Relaxed structures: InGa4Sb5

The amount of Zn in InGa4Sb5 was varied, by putting it in place of one Ga atom (site 1 of 4) in cells of 30 and 10 atoms. In each cell the atoms and the lattice relaxed.

Zn substituting for Ga (site 1 of 4) in InGa4Sb5 (Cm), 8.33% Zn, relaxed in PBEsol (VASP):
30
Lattice="-6.5559 -3.7882 0.0163 -6.5531 3.7833 0.0325 2.2509 -1.2994 -17.8398" pbc="T T T"
Sb -8.644 -2.554 -17.104
Sb -4.322 -2.554 -17.125
Sb -6.483 1.189 -17.104
In -4.305 -2.564 -14.338
In -2.152 1.22 -14.337
In -6.503 1.252 -14.321
Sb -6.498 -3.806 -13.199
Sb -8.667 -0.045 -13.189
Sb -4.326 -0.044 -13.2
Ga -6.529 -3.801 -10.567
Ga -8.711 -0.019 -10.557
Ga -4.344 -0.018 -10.568
Sb -10.891 -1.284 -9.694
Sb -6.524 -1.282 -9.702
Sb -2.153 -1.282 -9.726
Ga -6.536 -1.274 -7.054
Ga -2.165 -1.278 -7.076
Ga -10.9 -1.276 -7.045
Sb -4.346 -2.54 -6.214
Sb -6.524 1.248 -6.203
Sb -2.158 1.242 -6.219
Ga -4.344 -2.541 -3.558
Ga -8.728 -2.516 -3.549
Ga -6.558 1.243 -3.549
Sb -8.719 -0.015 -2.673
Sb -4.352 -0.01 -2.713
Sb 0.016 -0.011 -2.729
Zn -8.742 -0.002 -0.058
Ga -0.002 -0.001 -0.06
Ga -4.37 0 -0.045

Zn substituting for Ga (site 1 of 4) in InGa4Sb5 (Cm), 25% Zn, relaxed in PBEsol (VASP):
10
Lattice="-4.3592 0.0004 -0.0136 -2.1793 -3.7753 -0.0136 2.2357 1.2908 17.803" pbc="T T T"
Sb -2.183 -1.26 0.627
In -2.153 -1.243 3.407
Sb -4.34 -2.506 4.569
Ga -4.328 -2.499 7.208
Sb 0.026 0.015 8.085
Ga 0.033 0.019 10.749
Sb -2.151 -1.242 11.582
Ga -2.139 -1.235 14.254
Sb -4.324 -2.496 15.09
Zn -4.299 -2.482 17.739
